Relaxed structures: Be2Al3GaO8

In Be2Al3GaO8, one Al atom in 9 (site 2 of 3) was replaced by Si, Ge or Cd. All runs used one cell of 42 atoms, in which the atoms and the lattice relaxed.

Si substituting for Al (site 2 of 3) in Be2Al3GaO8 (Pm), 1 in 9, relaxed in PBE:
42
Lattice="7.6315 0 -0.0015 -3.7552 0 6.7268 0 -8.8653 0" pbc="T T T"
O 2.405 -5.216 0.117
O 2.405 -2.172 0.117
Ga 2.561 -6.797 1.068
Ga 2.494 -3.694 1.133
Ga 2.561 -0.591 1.068
Be 5.419 -6.57 1.54
Be 5.419 -0.818 1.54
Be 5.411 -3.694 1.553
O 6.227 -8.127 1.923
O 6.156 -5.146 1.928
O 6.156 -2.242 1.928
O 0.865 -6.711 2.212
O 0.865 -0.677 2.212
O 3.958 -6.635 2.307
O 0.973 -3.694 2.299
O 3.926 -3.694 2.293
O 3.958 -0.753 2.307
Si 0.07 -8.127 2.61
Al 0.05 -5.169 2.761
Al 0.05 -2.219 2.761
Al 3.728 -6.674 4.074
Al 3.785 -3.694 4.054
Al 3.728 -0.714 4.074
O -0.008 -8.127 4.244
O -0.012 -5.204 4.529
O -0.012 -2.183 4.529
O 2.758 -8.127 4.566
O 2.845 -5.163 4.551
O 2.845 -2.225 4.551
O -2.307 -6.677 4.808
O -2.276 -3.694 4.823
O -2.307 -0.711 4.808
Be -1.53 -8.127 5.03
Be -1.557 -5.188 5.202
Be -1.557 -2.2 5.202
Al 1.38 -5.167 5.635
Al 1.38 -2.221 5.635
Al 1.163 -8.127 5.682
O -0.718 -8.127 6.476
O 1.492 -6.627 6.602
O 1.406 -3.694 6.602
O 1.492 -0.76 6.602

Ge substituting for Al (site 2 of 3) in Be2Al3GaO8 (Pm), 1 in 9, relaxed in PBE:
42
Lattice="7.6775 0 -0.0006 -3.7766 0 6.6918 0 -9.0145 0" pbc="T T T"
O 2.562 -5.242 0.036
O 2.562 -2.27 0.036
O 2.496 -8.263 0.075
Ga 2.585 -6.74 1.082
Ga 2.522 -3.756 1.101
Ga 2.585 -0.772 1.082
Be 5.435 -6.7 1.539
Be 5.423 -3.756 1.528
Be 5.435 -0.812 1.539
O 6.162 -8.263 1.88
O 6.168 -5.241 1.889
O 6.168 -2.271 1.889
O 1.032 -6.614 2.162
O 0.953 -3.756 2.169
O 1.032 -0.898 2.162
O 3.972 -6.759 2.301
O 3.933 -3.756 2.292
O 3.972 -0.753 2.301
Ge 0.13 -8.263 2.648
Al 0.051 -5.215 2.67
Al 0.051 -2.297 2.67
Al 3.789 -6.755 4.067
Al 3.783 -3.756 4.063
Al 3.789 -0.757 4.067
O -0.011 -5.254 4.433
O -0.011 -2.258 4.433
O -0.017 -8.263 4.514
O 2.874 -8.263 4.567
O 2.87 -5.258 4.564
O 2.87 -2.254 4.564
O -2.297 -6.762 4.79
O -2.294 -3.756 4.771
O -2.297 -0.75 4.79
Be -1.579 -8.263 5.146
Be -1.537 -5.251 5.111
Be -1.537 -2.261 5.111
Al 1.383 -8.263 5.635
Al 1.339 -5.252 5.592
Al 1.339 -2.26 5.592
O 1.409 -3.756 6.54
O 1.411 -6.748 6.556
O 1.411 -0.764 6.556

Cd substituting for Al (site 2 of 3) in Be2Al3GaO8 (Pm), 1 in 9, spin-polarized, relaxed in PBE:
42
Lattice="7.6724 0 0.0051 -3.7696 0 6.7759 0 -9.0351 0" pbc="T T T"
O 2.565 -5.26 0.029
O 2.565 -2.269 0.029
O 2.24 -8.282 0.192
Ga 2.523 -6.739 1.119
Ga 2.517 -3.765 1.094
Ga 2.523 -0.791 1.119
Be 5.402 -6.645 1.491
Be 5.448 -3.765 1.518
Be 5.402 -0.885 1.491
O 5.917 -8.282 1.726
O 6.183 -5.243 1.915
O 6.183 -2.286 1.915
O 0.965 -3.765 2.185
O 3.973 -6.752 2.304
O 1.111 -6.55 2.265
O 3.944 -3.765 2.284
O 1.111 -0.979 2.265
O 3.973 -0.777 2.304
Al 0.076 -5.225 2.708
Al 0.076 -2.304 2.708
Cd 0 -8.282 2.86
Al 3.801 -6.765 4.091
Al 3.809 -3.765 4.066
Al 3.801 -0.765 4.091
O -0.005 -5.248 4.482
O -0.005 -2.281 4.482
O 2.904 -8.282 4.61
O 2.891 -5.259 4.576
O 2.891 -2.271 4.576
O -2.285 -6.772 4.83
O -2.283 -3.765 4.816
O -2.285 -0.757 4.83
O -0.021 -8.282 4.922
Be -1.522 -5.266 5.172
Be -1.522 -2.264 5.172
Be -1.574 -8.282 5.323
Al 1.368 -5.249 5.614
Al 1.368 -2.28 5.614
Al 1.481 -8.282 5.784
O 1.501 -6.707 6.619
O 1.445 -3.765 6.592
O 1.501 -0.822 6.619
